Relaxed structures: MgCd2Te3

One point defect at a time was put into MgCd2Te3: Cd vacancy (site 1 of 4); Te vacancy (site 5 of 6). The perfect cell has 36 atoms. Its lattice was held, and the atoms relaxed.

MgCd2Te3 (Cm), relaxed in r2SCAN (VASP):
{"group": "Cm", "cell": {"a": 17.098, "b": 4.616, "c": 10.975, "beta": 105.59}, "sites": [["Cd", "2a", 0.1115, 0.5, 0.7244], ["Cd", "2a", 0.2223, 0, 0.443], ["Cd", "2a", 0.3891, 0.5, 0.7798], ["Cd", "2a", 0.445, 0.5, 0.3869], ["Mg", "2a", 0.0558, 0.5, 0.1107], ["Mg", "2a", 0.2766, 0, 0.0542], ["Te", "2a", 0.0136, 0, 0.6528], ["Te", "2a", 0.0693, 0, 0.259], ["Te", "2a", 0.1815, 0.5, 0.9906], ["Te", "2a", 0.236, 0.5, 0.5974], ["Te", "2a", 0.3466, 0, 0.3157], ["Te", "2a", 0.4028, 0, 0.9355]]}

MgCd2Te3 (Cm), relaxed in PBEsol (VASP):
{"group": "Cm", "cell": {"a": 16.963, "b": 4.582, "c": 10.885, "beta": 105.58}, "sites": [["Cd", "2a", 0.1113, 0.5, 0.7235], ["Cd", "2a", 0.2227, 0, 0.4439], ["Cd", "2a", 0.3891, 0.5, 0.7789], ["Cd", "2a", 0.4449, 0.5, 0.3876], ["Mg", "2a", 0.0554, 0.5, 0.1111], ["Mg", "2a", 0.2766, 0, 0.0541], ["Te", "2a", 0.0138, 0, 0.6528], ["Te", "2a", 0.0696, 0, 0.2611], ["Te", "2a", 0.1809, 0.5, 0.9891], ["Te", "2a", 0.2361, 0.5, 0.5974], ["Te", "2a", 0.347, 0, 0.3171], ["Te", "2a", 0.4026, 0, 0.9334]]}

A neutral Cd vacancy (site 1 of 4) in MgCd2Te3 (Cm), 36-atom cell, spin-polarized, relaxed in r2SCAN (VASP):
35
Lattice="-2.9556 0 10.5691 -8.5492 -6.9242 -0.0045 8.5492 -6.9242 0.0045" pbc="T T T"
Mg 4.561 -9.212 0.537
Mg 4.561 -4.636 0.537
Mg -3.974 -6.924 0.558
Mg 0.632 -11.531 1.161
Mg 0.648 -6.924 1.164
Mg 0.632 -2.317 1.161
Te -8.126 -6.924 2.727
Te 0.419 -9.235 2.756
Te 0.419 -4.614 2.756
Te -3.565 -11.537 3.346
Te -3.542 -6.924 3.336
Te -3.565 -2.312 3.346
Cd 6.466 -6.924 4.086
Cd -2.066 -9.229 4.172
Cd -2.066 -4.62 4.172
Cd 2.488 -9.112 4.747
Cd -6.049 -6.924 4.675
Cd 2.488 -4.736 4.747
Te -6.268 -9.249 6.302
Te -6.268 -4.6 6.302
Te 2.016 -6.924 6.442
Te -10.254 -6.924 6.89
Te -1.609 -9.08 6.951
Te -1.609 -4.768 6.951
Cd -0.259 -11.473 7.623
Cd -0.259 -2.376 7.623
Cd 4.253 -6.924 8.139
Cd -4.139 -9.233 8.204
Cd -4.139 -4.615 8.204
Te -4.413 -11.548 9.856
Te -4.426 -6.924 9.872
Te -4.413 -2.3 9.856
Te -8.372 -9.231 10.445
Te 0.162 -6.924 10.428
Te -8.372 -4.618 10.445

A neutral Cd vacancy (site 1 of 4) in MgCd2Te3 (Cm), 36-atom cell, spin-polarized, relaxed in PBEsol (VASP) (doubtful):
35
Lattice="-2.9309 0 10.4831 -8.4814 -6.8734 -0.0055 8.4814 -6.8734 0.0055" pbc="T T T"
Mg 4.491 -9.104 0.525
Mg 4.491 -4.643 0.525
Mg -3.941 -6.873 0.555
Mg 0.692 -6.873 1.139
Mg 0.615 -11.447 1.155
Mg 0.615 -2.3 1.155
Te -8.07 -6.873 2.733
Te 0.413 -9.159 2.76
Te 0.413 -4.588 2.76
Te -3.542 -11.449 3.335
Te -3.508 -6.873 3.335
Te -3.542 -2.298 3.335
Cd 6.399 -6.873 4.066
Cd -2.052 -9.165 4.168
Cd -2.052 -4.582 4.168
Cd 2.47 -9.044 4.726
Cd -6.002 -6.873 4.652
Cd 2.47 -4.703 4.726
Te -6.21 -9.183 6.262
Te -6.21 -4.564 6.262
Te 1.966 -6.873 6.409
Te -10.173 -6.873 6.839
Te -1.538 -8.946 6.914
Te -1.538 -4.801 6.914
Cd -0.272 -11.373 7.549
Cd -0.272 -2.373 7.549
Cd -4.066 -9.164 8.123
Cd 4.22 -6.873 8.071
Cd -4.066 -4.583 8.123
Te -4.388 -11.458 9.753
Te -4.377 -6.873 9.775
Te -4.388 -2.289 9.753
Te 0.127 -6.873 10.161
Te -8.312 -9.168 10.344
Te -8.312 -4.579 10.344

A neutral Te vacancy (site 5 of 6) in MgCd2Te3 (Cm), 36-atom cell, relaxed in r2SCAN (VASP):
35
Lattice="-2.9556 0 10.5691 -8.5492 -6.9242 -0.0045 8.5492 -6.9242 0.0045" pbc="T T T"
Mg 4.405 -9.232 0.033
Mg -3.995 -6.919 0.632
Mg 4.554 -4.621 0.636
Mg 0.539 -11.502 1.285
Mg 0.539 -6.962 1.285
Mg 0.575 -2.308 1.257
Te -8.341 -6.959 2.828
Te 0.209 -4.582 2.833
Te 0.687 -9.232 2.888
Te -3.557 -11.626 3.391
Te -3.557 -6.839 3.391
Cd -1.945 -9.232 4
Cd 6.146 -7.294 4.165
Cd -2.403 -4.246 4.161
Cd 3.733 -9.232 4.609
Cd -6.126 -6.917 4.676
Cd 2.423 -4.623 4.68
Te 2.384 -7.045 6.198
Te -6.165 -4.495 6.193
Te -6.303 -9.232 6.328
Te -1.712 -9.232 6.859
Te -10.247 -6.94 6.919
Te -1.698 -4.6 6.924
Cd -0.165 -11.518 7.513
Cd -0.165 -6.946 7.513
Cd -0.229 -2.308 7.737
Cd -4.206 -9.232 8.238
Cd 4.322 -6.862 8.256
Cd -4.228 -4.678 8.251
Te -4.455 -11.514 9.925
Te -4.455 -6.951 9.925
Te -4.451 -2.308 9.891
Te 0.08 -6.865 10.42
Te -8.469 -4.675 10.416
Te -8.415 -9.232 10.557

A neutral Te vacancy (site 5 of 6) in MgCd2Te3 (Cm), 36-atom cell, relaxed in PBEsol (VASP):
35
Lattice="-2.9309 0 10.4831 -8.4814 -6.8734 -0.0055 8.4814 -6.8734 0.0055" pbc="T T T"
Mg 4.362 -9.165 0.051
Mg -3.943 -6.865 0.642
Mg 4.538 -4.59 0.648
Mg 0.543 -11.443 1.295
Mg 0.543 -6.886 1.295
Mg 0.582 -2.291 1.258
Te -8.309 -6.922 2.85
Te 0.738 -9.165 2.904
Te 0.172 -4.534 2.855
Te -3.488 -11.578 3.394
Te -3.488 -6.751 3.394
Cd -1.928 -9.165 3.983
Cd 6.024 -7.386 4.133
Cd -2.457 -4.069 4.127
Cd 3.501 -9.165 4.533
Cd -6.06 -6.89 4.612
Cd 2.422 -4.566 4.618
Te 2.378 -6.965 6.146
Te -6.103 -4.491 6.141
Te -6.238 -9.165 6.276
Te -1.678 -9.165 6.804
Te -10.162 -6.907 6.836
Te -1.681 -4.549 6.842
Cd -0.163 -11.451 7.43
Cd -0.163 -6.878 7.43
Cd -0.217 -2.291 7.674
Cd -4.156 -9.165 8.163
Cd 4.314 -6.822 8.189
Cd -4.167 -4.634 8.183
Te -4.396 -11.429 9.829
Te -4.396 -6.9 9.829
Te -4.405 -2.291 9.796
Te 0.07 -6.795 10.304
Te -8.411 -4.661 10.299
Te -8.332 -9.165 10.464
